Crystal record: Ge2Ga2O5 (P-3m1)

The starting structure is that of Ge2Sb2Te5 (P-3m1), with Sb replaced by Ga and Te replaced by O.

We optimised the atoms and lattice with plane-wave rev-vdW-DF2 in VASP, keeping the symmetry. We then ran G0W0@PBE (VASP), r2SCAN (GPAW) and the hybrid HSE06@PBE (GPAW) on the result.

Computing times, on virtual CPUs of a shared server
Method | k-points | One run
rev-vdW-DF2 (VASP) | 9×9×2 | not given
r2SCAN (GPAW) | 9×9×2 | 9 min on 2 CPUs
HSE06@PBE (GPAW) | 5×5×1 | 94 s on 2 CPUs
G0W0@PBE (VASP) | 4×4×1 | not given
One run is the wall time to compute the 9-atom cell from scratch, at fixed geometry with those k-points, plus any analysis of its bands, orbitals and charges, which differs between methods.

A machine-learned potential finds that this structure, once disturbed, distorts and gains at least 209 meV per atom. The G0W0@PBE k-mesh misses a band edge, which was reached by a step of 0.13 eV along the rev-vdW-DF2 bands. The HSE06@PBE k-mesh misses a band edge, which was reached by a step of 0.47 eV along the rev-vdW-DF2 bands.

The crystal is trigonal (P-3m1). Its primitive cell in POSCAR format:
Ge2Ga2O5
1.0
3.1038 0 0
-1.5519 2.688 0
0 0 12.8258
O Ga Ge
5 2 2
Direct
0 0 0
0.6667 0.3333 0.7662
0.3333 0.6667 0.2338
0.3333 0.6667 0.6051
0.6667 0.3333 0.3949
0 0 0.6592
0 0 0.3408
0.3333 0.6667 0.8838
0.6667 0.3333 0.1162

Ga has 6 O at 1.92 to 2.26 Å; Ge has 6 O at 2.33 to 2.34 Å.

Property | Method and value
Band gap (eV) | rev-vdW-DF2 gives 0.71, G0W0@PBE gives 1.06, r2SCAN gives 0.81, HSE06@PBE gives 1.46
Formation energy (eV/atom) | rev-vdW-DF2 gives −1.344
Volume per atom (Å³) | rev-vdW-DF2 gives 11.89

In rev-vdW-DF2 the gap is indirect; the valence edge is mainly O p and Ge s; the conduction edge is mainly Ge p and O p.